Relaxed structures: AuO2

A uniaxial stress strained AuO2 along [100]. Positive strain is tensile. The atoms and the rest of the lattice relaxed, so that the only stress is the imposed one.

AuO2 (Cmcm), -1.6% uniaxial strain along [100], relaxed in PBE+D3(BJ) (VASP):
{"group": "Cmcm", "cell": {"a": 2.993, "b": 10.868, "c": 5.144}, "sites": [["Au", "4c", 0, 0.1388, 0.25], ["O", "4c", 0, 0.242, 0.75], ["O", "4c", 0, 0.48, 0.75]]}

AuO2 (Cmcm), -0.8% uniaxial strain along [100], relaxed in PBE+D3(BJ) (VASP):
{"group": "Cmcm", "cell": {"a": 3.018, "b": 10.8, "c": 5.132}, "sites": [["Au", "4c", 0, 0.1388, 0.25], ["O", "4c", 0, 0.242, 0.75], ["O", "4c", 0, 0.4799, 0.75]]}

AuO2 (Cmcm), +0.8% uniaxial strain along [100], relaxed in PBE+D3(BJ) (VASP):
{"group": "Cmcm", "cell": {"a": 3.066, "b": 10.657, "c": 5.103}, "sites": [["Au", "4c", 0, 0.139, 0.25], ["O", "4c", 0, 0.2416, 0.75], ["O", "4c", 0, 0.4799, 0.75]]}

AuO2 (Cmcm), +1.6% uniaxial strain along [100], relaxed in PBE+D3(BJ) (VASP):
{"group": "Cmcm", "cell": {"a": 3.091, "b": 10.583, "c": 5.086}, "sites": [["Au", "4c", 0, 0.1392, 0.25], ["O", "4c", 0, 0.2412, 0.75], ["O", "4c", 0, 0.4798, 0.75]]}

AuO2 (Cmcm), +1.6% uniaxial strain along [100], other dimensions held, relaxed in PBE+D3(BJ) (VASP):
{"group": "Cmcm", "cell": {"a": 3.091, "b": 10.73, "c": 5.119}, "sites": [["Au", "4c", 0, 0.1387, 0.25], ["O", "4c", 0, 0.2436, 0.75], ["O", "4c", 0, 0.4786, 0.75]]}
